Crystal record: NbWC (P4/nmm)

This crystal was built from NbAlC (P4/nmm; itself made from NbCrN by substitution) by replacing Al by W.

We optimised the atoms and lattice with plane-wave r2SCAN in our DFT code, keeping the symmetry. For comparison we relaxed it with PBEsol (our DFT code).

Computing times, on virtual CPUs of a shared Intel Xeon (Granite Rapids) server
Method | k-points | One run
r2SCAN (our DFT code) | 11×11×5 | 41 s on 1 CPU
r2SCAN (VASP) | 11×11×5 | not given
PBEsol (our DFT code) | 11×11×5 | 28 s on 1 CPU
r2SCAN+SOC (our DFT code) | 11×11×5 | 2.5 min on 2 CPUs
One run is the wall time to compute the 6-atom cell from scratch, at fixed geometry with those k-points, plus any analysis of its bands, orbitals and charges, which differs between methods.

The formation energy's elemental references include diamond-cubic C. The plasma energy is the unscreened one, from the bands' slopes on the Fermi surface, which was sampled on a fine grid of its own, and not on the k-mesh. It is not the plasmon's energy, which is shifted by transitions between bands. Among metals that have been measured, Drude fits to optical data mostly come within 10% of such values for simple and noble metals. They are up to about 40% lower for transition metals and their compounds, and lower still for strongly correlated ones. The mean over directions is a root mean square. Spin-orbit coupling can matter with W: in tests on metals with 5d elements, it lowered the plasma energy by 5% typically and 17% at most. The product ρλ of resistivity and mean free path follows from the Fermi surface alone, which was sampled on a fine grid of its own, and not on the k-mesh. It assumes one mean free path λ for all electrons, and gives neither ρ nor λ by itself. The smaller it is, the less resistivity a thin film's or wire's surfaces add. As a guide to real films it is rough: among metals that have been measured, fits to resistivity against thickness match it for some, and are larger for most, at times tenfold. The mean over directions is a harmonic one. Spin-orbit coupling can matter with W: in tests on W and Pt, it raised ρλ by 10 to 25%.

The crystal is tetragonal, P4/nmm (No. 129, origin choice 1), with a = 3.211 Å, c = 7.623 Å. Its sites are C 2c (0, 1/2, 0.141); W 2c (0, 1/2, 0.413); Nb 2c (1/2, 0, 0.142).

At 0 K, PBEsol finds no imaginary vibration in a supercell of 108 atoms.

Formation energy (eV/atom): r2SCAN gives −0.429, PBEsol gives −0.397
Volume per atom (Å³): r2SCAN gives 13.10, PBEsol gives 12.87
Drude plasma energy (mean over directions), in eV: r2SCAN gives 6.58, PBEsol gives 6.38
Resistivity times mean free path, ρλ (mean over directions), in 10⁻¹⁶ Ω m²: r2SCAN gives 8.36, PBEsol gives 8.33

It has no band gap in r2SCAN, and the states at the Fermi level are mainly Nb d and W d.